Relaxed structures: ZrTiN2

One point defect at a time was put into ZrTiN2: Ti vacancy; O interstitial. The perfect cell has 28 atoms. Its lattice was held, and the atoms relaxed.

A neutral O interstitial in ZrTiN2 (R-3m), 28-atom cell, relaxed in PBEsol (Quantum ESPRESSO):
{"group": "R3", "cell": {"a": 8.218, "c": 15.153}, "sites": [["N", "3a", 0, 0, 0.0553], ["N", "3a", 0, 0, 0.53], ["N", "9b", 0.0447, 0.2396, 0.1982], ["N", "9b", 0.0482, 0.2378, 0.7089], ["N", "9b", 0.1135, 0.7203, 0.5247], ["N", "9b", 0.1471, 0.7179, 0.0403], ["O", "3a", 0, 0, 0.905], ["Ti", "3a", 0, 0, 0.7809], ["Ti", "9b", 0.0457, 0.2357, 0.4525], ["Ti", "9b", 0.1415, 0.7132, 0.7854], ["Zr", "3a", 0, 0, 0.2841], ["Zr", "9b", 0.047, 0.2425, 0.9546], ["Zr", "9b", 0.1442, 0.7162, 0.2871]]}
